Relaxed structures: SnS2

In SnS2, every S atom was replaced by Se or Te. Each began in the structure of SnS2, and the atoms and the lattice relaxed within its symmetry.

SnSe2 (Fd-3m), relaxed in PBEsol (GPAW):
{"group": "Fd-3m", "origin": 2, "cell": {"a": 10.81}, "sites": [["Se", "32e", 0.0008, 0.0008, 0.7492], ["Sn", "16c", 0, 0, 0]]}
